Relaxed structures: Nb6VPd

In Nb6VPd, one Pd atom in 4 was replaced by Ni, Cu or Pt. All runs used one cell of 32 atoms, in which the atoms and the lattice relaxed.

Nb6VPd (I4/mmm), relaxed in r2SCAN:
{"group": "I4/mmm", "cell": {"a": 4.605, "c": 12.89}, "sites": [["Nb", "4e", 0, 0, 0.2444], ["Nb", "8g", 0, 0.5, 0.1235], ["Pd", "2b", 0, 0, 0.5], ["V", "2a", 0, 0, 0]]}

Nb6VPd (I4/mmm), relaxed in PBEsol:
{"group": "I4/mmm", "cell": {"a": 4.569, "c": 12.764}, "sites": [["Nb", "4e", 0, 0, 0.2447], ["Nb", "8g", 0, 0.5, 0.1234], ["Pd", "2b", 0, 0, 0.5], ["V", "2a", 0, 0, 0]]}

Ni substituting for Pd in Nb6VPd (I4/mmm), 1 in 4, relaxed in r2SCAN:
{"group": "I4/mmm", "cell": {"a": 6.497, "c": 25.708}, "sites": [["Nb", "4e", 0, 0, 0.1274], ["Nb", "4e", 0, 0, 0.373], ["Nb", "8g", 0, 0.5, 0.1216], ["Nb", "16m", 0.2466, 0.2466, 0.0605], ["Nb", "16m", 0.2498, 0.2498, 0.3121], ["Ni", "2a", 0, 0, 0], ["Pd", "2b", 0, 0, 0.5], ["Pd", "4d", 0, 0.5, 0.25], ["V", "4c", 0, 0.5, 0], ["V", "4e", 0, 0, 0.25]]}

Ni substituting for Pd in Nb6VPd (I4/mmm), 1 in 4, relaxed in PBEsol:
{"group": "I4/mmm", "cell": {"a": 6.445, "c": 25.462}, "sites": [["Nb", "4e", 0, 0, 0.1274], ["Nb", "4e", 0, 0, 0.3733], ["Nb", "8g", 0, 0.5, 0.1218], ["Nb", "16m", 0.2466, 0.2466, 0.0605], ["Nb", "16m", 0.2497, 0.2497, 0.312], ["Ni", "2a", 0, 0, 0], ["Pd", "2b", 0, 0, 0.5], ["Pd", "4d", 0, 0.5, 0.25], ["V", "4c", 0, 0.5, 0], ["V", "4e", 0, 0, 0.2501]]}

Cu substituting for Pd in Nb6VPd (I4/mmm), 1 in 4, relaxed in r2SCAN:
{"group": "I4/mmm", "cell": {"a": 6.511, "c": 25.678}, "sites": [["Cu", "2a", 0, 0, 0], ["Nb", "4e", 0, 0, 0.1273], ["Nb", "4e", 0, 0, 0.3723], ["Nb", "8g", 0, 0.5, 0.1215], ["Nb", "16m", 0.2477, 0.2477, 0.0607], ["Nb", "16m", 0.2499, 0.2499, 0.188], ["Pd", "2b", 0, 0, 0.5], ["Pd", "4d", 0, 0.5, 0.25], ["V", "4c", 0, 0.5, 0], ["V", "4e", 0, 0, 0.2497]]}

Cu substituting for Pd in Nb6VPd (I4/mmm), 1 in 4, relaxed in PBEsol:
{"group": "I4/mmm", "cell": {"a": 6.459, "c": 25.433}, "sites": [["Cu", "2a", 0, 0, 0], ["Nb", "4e", 0, 0, 0.1272], ["Nb", "4e", 0, 0, 0.3726], ["Nb", "8g", 0, 0.5, 0.1217], ["Nb", "16m", 0.2479, 0.2479, 0.0608], ["Nb", "16m", 0.2499, 0.2499, 0.1881], ["Pd", "2b", 0, 0, 0.5], ["Pd", "4d", 0, 0.5, 0.25], ["V", "4c", 0, 0.5, 0], ["V", "4e", 0, 0, 0.2497]]}

Pt substituting for Pd in Nb6VPd (I4/mmm), 1 in 4, relaxed in r2SCAN:
{"group": "I4/mmm", "cell": {"a": 6.51, "c": 25.796}, "sites": [["Nb", "4e", 0, 0, 0.1276], ["Nb", "4e", 0, 0, 0.3722], ["Nb", "8g", 0, 0.5, 0.1223], ["Nb", "16m", 0.2499, 0.2499, 0.1883], ["Nb", "16m", 0.2499, 0.2499, 0.0618], ["Pd", "2b", 0, 0, 0.5], ["Pd", "4d", 0, 0.5, 0.25], ["Pt", "2a", 0, 0, 0], ["V", "4c", 0, 0.5, 0], ["V", "4e", 0, 0, 0.25]]}

Pt substituting for Pd in Nb6VPd (I4/mmm), 1 in 4, relaxed in PBEsol:
{"group": "I4/mmm", "cell": {"a": 6.46, "c": 25.54}, "sites": [["Nb", "4e", 0, 0, 0.1274], ["Nb", "4e", 0, 0, 0.3722], ["Nb", "8g", 0, 0.5, 0.1225], ["Nb", "16m", 0.2498, 0.2498, 0.1884], ["Nb", "16m", 0.25, 0.25, 0.0618], ["Pd", "2b", 0, 0, 0.5], ["Pd", "4d", 0, 0.5, 0.25], ["Pt", "2a", 0, 0, 0], ["V", "4c", 0, 0.5, 0], ["V", "4e", 0, 0, 0.25]]}
